Tetragonal SrVAs2 from first principles

SrVAs2 was built from SrVBi2 (I4/mmm; itself made from BaMnBi2 by substitution) by replacing Bi by As.

Method
PBEsol: plane-wave DFT (our DFT code), gave the structure
PET-OMat-S: machine-learned potential, relaxed for itself

Computing times, on virtual CPUs of a shared Intel Xeon (Granite Rapids) server
Method | k-points | One run
PBEsol (our DFT code) | 9×9×9 | 62 s on 1 CPU
TPSS (VASP) | 9×9×9 | not given
PET-OMat-S | n/a | under 1 s on 1 CPU
One run is the wall time to compute the 8-atom cell from scratch, at fixed geometry with those k-points, plus any analysis of its bands, orbitals and charges, which differs between methods.

The cell's proportions changed by 23% as it relaxed. A machine-learned potential finds that this structure, once disturbed, distorts and gains at least 8 meV per atom. The density of states is a broadened average over interpolated bands, and can be 20% or more from the value at the Fermi level itself. PBEsol: This metal's phonons change too much with the k-mesh or smearing to give.

Structure
The crystal is tetragonal (I4/mmm). Its primitive cell in POSCAR format:
SrVAs2
1.0
0 -3.8033 0
-3.8033 0 0
1.9016 -1.9016 -11.5486
V Sr As
2 2 4
Direct
0.75 0.75 0.5
0.25 0.25 0.5
0.8882 0.1118 0.2235
0.1118 0.8882 0.7765
0 0.5 0
0.5 0 0
0.6788 0.3212 0.6425
0.3212 0.6788 0.3575

Properties
Property | PBEsol | PET-OMat-S
Formation energy (eV/atom) | −0.716 | −0.682
Volume per atom (Å³) | 20.88 | 22.01
Bulk modulus (GPa) | 75 | 64
Density of states at E_F (states/eV per atom) | 0.62 | n/a
Shear modulus (GPa) | 40 | 35

It has no band gap in PBEsol, and the states at the Fermi level are mainly V d and As p.

Stability
At 0 K, PBEsol finds it unstable, with imaginary vibration at the zone centre (down to 173i cm⁻¹).